Relaxed structures: MgZnPI

Films of MgZnPI with (11-20) faces were cut to different thicknesses. Each has the bulk's composition, and bare surfaces. Indices refer to the conventional cell of the ordered crystal (P3m1). The in-plane lattice was held at the bulk's, and all atoms relaxed.

The (11-20) surface of MgZnPI (P3m1), 4.3 Å film, relaxed in PBEsol (GPAW):
8
Lattice="7.0268 0 0 0 7.4041 0 0 0 15.1374" pbc="T T F"
P 0.94 6.322 6.1
I 4.546 1.213 6.647
Zn 2.944 6.419 6.995
Mg 0.353 0.855 7.465
Mg 0.353 4.557 7.672
Zn 2.944 2.717 8.143
I 4.546 4.915 8.49
P 0.94 2.62 9.038

The (11-20) surface of MgZnPI (P3m1), 6.4 Å film, relaxed in PBEsol (GPAW):
12
Lattice="7.0268 0 0 0 7.4041 0 0 0 17.2748" pbc="T T F"
P 0.873 6.001 6.281
I 4.478 1.267 6.551
Zn 2.913 6.512 6.887
Mg 0.356 0.871 6.95
Zn 3.116 2.481 8.637
P 0.873 2.587 8.637
I 4.495 4.94 8.637
Mg 0.625 5.113 8.637
Mg 0.356 0.871 10.325
Zn 2.913 6.512 10.388
I 4.478 1.267 10.724
P 0.873 6.001 10.994

The (11-20) surface of MgZnPI (P3m1), 8.5 Å film, relaxed in PBEsol (GPAW):
16
Lattice="7.0268 0 0 0 7.4041 0 0 0 19.4122" pbc="T T F"
P 0.745 6.305 6.125
Zn 2.795 6.777 6.694
I 4.559 1.28 6.909
Mg 0.308 0.411 8.063
Mg 0.753 4.838 8.096
I 4.453 4.918 8.475
Zn 3.102 2.491 8.858
P 0.853 2.596 9.131
P 0.853 6.299 10.281
Zn 3.102 6.194 10.555
I 4.453 1.216 10.937
Mg 0.753 1.136 11.316
Mg 0.308 4.113 11.349
I 4.559 4.982 12.504
Zn 2.795 3.075 12.718
P 0.745 2.603 13.287
